Monoclinic Rb2KNaCu2P2 from first principles

Rb2KNaCu2P2 was modelled from RbKCuAs (Ama2) by replacing 50% of the K by Na in an ordered pattern, then replacing As by P.

Method
The geometry is from HSE06 (VASP, 500 eV cutoff) under symmetry constraints. Single-point runs followed with TPSS (VASP). Values from r2SCAN (VASP) and the machine-learned potential PET-OMat-S follow a separate relaxation.

Computing times, on virtual CPUs of a shared AMD EPYC server
Method | k-points | One run
HSE06 (VASP) | 3×3×3 | 5.7 min on 16 CPUs
r2SCAN (VASP) | 5×4×4 | 5.2 min on 4 CPUs
TPSS (VASP) | 5×4×4 | 7.8 min on 2 CPUs
PBEsol0 (VASP) | 3×3×2 | 99 s on 12 CPUs
PET-OMat-S | n/a | under 1 s on 1 CPU
One run is the wall time to compute the 8-atom cell from scratch, at fixed geometry with those k-points, plus any analysis of its bands, orbitals and charges, which differs between methods. Semilocal runs correct the energies, forces and stresses of HSE06 (VASP) for a coarse k-mesh, and a single run's time leaves them out.

The formation energy's elemental references include orthorhombic P. The HSE06 k-mesh is coarse, which can put its gap about 0.05 eV off.

Structure
The crystal is monoclinic, Pm (No. 6), with a = 6.112 Å, b = 5.732 Å, c = 6.412 Å, β = 103.9°. Its sites are Na 1b (0.851, 1/2, 0.539); K 1a (0.530, 0, 0.214); Cu 2c (0.317, 0.245, 0.655); P 1b (0.557, 1/2, 0.853), 1a (0.082, 0, 0.433); Rb 1b (0.140, 1/2, 0.144), 1a (0.854, 0, 0.859).

Properties
Property | Method and value
Band gap (eV) | HSE06 gives 1.60, r2SCAN gives 1.24, TPSS gives 0.98
Formation energy (eV/atom) | HSE06 gives −0.343, r2SCAN gives −0.388, PET-OMat-S gives −0.300
Volume per atom (Å³) | HSE06 gives 27.25, r2SCAN gives 26.67, PET-OMat-S gives 27.25
Bulk modulus (GPa) | PET-OMat-S gives 22
Harmonic-mean electron mass (m_e) | r2SCAN gives 0.489
Harmonic-mean hole mass (m_e) | r2SCAN gives 1.86

In HSE06 the gap is indirect. The hybrid PBEsol0 in the program VASP disagrees on the band gap, giving 2.18 eV.

Stability
At 0 K, PET-OMat-S finds no imaginary vibration in a supercell of 64 atoms.